Relaxed structures: SiP

In SiP, every Si atom was replaced by Ge or Pb. Each began in the structure of SiP, and the atoms and the lattice relaxed within its symmetry.

SiP (P-3m1), relaxed in r2SCAN+rVV10 (our DFT code):
{"group": "P-3m1", "cell": {"a": 3.53, "c": 7.685}, "sites": [["P", "2d", "1/3", "2/3", 0.2801], ["Si", "2c", 0, 0, 0.1518]]}

SiP (P-3m1), relaxed in rVV10 (our DFT code):
{"group": "P-3m1", "cell": {"a": 3.573, "c": 7.616}, "sites": [["P", "2d", "1/3", "2/3", 0.2858], ["Si", "2c", 0, 0, 0.1546]]}

SiP (P-3m1), relaxed in optB86b-vdW (VASP):
{"group": "P-3m1", "cell": {"a": 3.542, "c": 7.557}, "sites": [["P", "2d", "1/3", "2/3", 0.288], ["Si", "2c", 0, 0, 0.1549]]}

SiP (P-3m1), relaxed in LDA (SIESTA):
{"group": "P-3m1", "cell": {"a": 3.519, "c": 7.17}, "sites": [["P", "2d", "1/3", "2/3", 0.3042], ["Si", "2c", 0, 0, 0.163]]}

GeP (P-3m1), relaxed in r2SCAN+rVV10 (our DFT code) (doubtful):
{"group": "P-3m1", "cell": {"a": 3.636, "c": 7.586}, "sites": [["Ge", "2c", 0, 0, 0.1613], ["P", "2d", "1/3", "2/3", 0.2981]]}

GeP (P-3m1), relaxed in rVV10 (our DFT code):
{"group": "P-3m1", "cell": {"a": 3.727, "c": 7.345}, "sites": [["Ge", "2c", 0, 0, 0.1713], ["P", "2d", "1/3", "2/3", 0.3141]]}

GeP (P-3m1), relaxed in optB86b-vdW (VASP) (doubtful: it relaxed to a cell whose proportions differ from the given one's by over 8%):
{"group": "P-3m1", "cell": {"a": 3.703, "c": 6.84}, "sites": [["Ge", "2c", 0, 0, 0.1819], ["P", "2d", "1/3", "2/3", 0.3342]]}

GeP (P-3m1), relaxed in LDA (SIESTA) (doubtful: it relaxed to a cell whose proportions differ from the given one's by over 8%):
{"group": "P-3m1", "cell": {"a": 3.696, "c": 6.438}, "sites": [["Ge", "2c", 0, 0, 0.191], ["P", "2d", "1/3", "2/3", 0.3536]]}

PbP (P-3m1), unstable to distortion according to a learned potential, relaxed in r2SCAN+rVV10 (our DFT code):
{"group": "P-3m1", "cell": {"a": 3.364, "c": 9.795}, "sites": [["P", "2d", "1/3", "2/3", 0.4388], ["Pb", "2c", 0, 0, 0.166]]}

PbP (P-3m1), unstable to distortion according to a learned potential, relaxed in rVV10 (our DFT code):
{"group": "P-3m1", "cell": {"a": 3.4, "c": 10.5}, "sites": [["P", "2d", "1/3", "2/3", 0.4421], ["Pb", "2c", 0, 0, 0.1588]]}

PbP (P-3m1), unstable to distortion according to a learned potential, relaxed in optB86b-vdW (VASP):
{"group": "P-3m1", "cell": {"a": 3.381, "c": 9.778}, "sites": [["P", "2d", "1/3", "2/3", 0.4375], ["Pb", "2c", 0, 0, 0.1679]]}

PbP (P-3m1), unstable to distortion according to a learned potential, relaxed in LDA (SIESTA):
{"group": "P-3m1", "cell": {"a": 3.337, "c": 9.596}, "sites": [["P", "2d", "1/3", "2/3", 0.4357], ["Pb", "2c", 0, 0, 0.1686]]}

GeP (P-3m1), held on the lattice of SiP, relaxed in r2SCAN+rVV10 (our DFT code):
{"group": "P-3m1", "cell": {"a": 3.53, "c": 7.685}, "sites": [["Ge", "2c", 0, 0, 0.1588], ["P", "2d", "1/3", "2/3", 0.299]]}

GeP (P-3m1), held on the lattice of SiP, relaxed in rVV10 (our DFT code):
{"group": "P-3m1", "cell": {"a": 3.573, "c": 7.616}, "sites": [["Ge", "2c", 0, 0, 0.1647], ["P", "2d", "1/3", "2/3", 0.3098]]}

GeP (P-3m1), held on the lattice of SiP, relaxed in optB86b-vdW (VASP):
{"group": "P-3m1", "cell": {"a": 3.542, "c": 7.557}, "sites": [["Ge", "2c", 0, 0, 0.1638], ["P", "2d", "1/3", "2/3", 0.3098]]}

GeP (P-3m1), held on the lattice of SiP, relaxed in LDA (SIESTA):
{"group": "P-3m1", "cell": {"a": 3.519, "c": 7.17}, "sites": [["Ge", "2c", 0, 0, 0.1732], ["P", "2d", "1/3", "2/3", 0.3296]]}
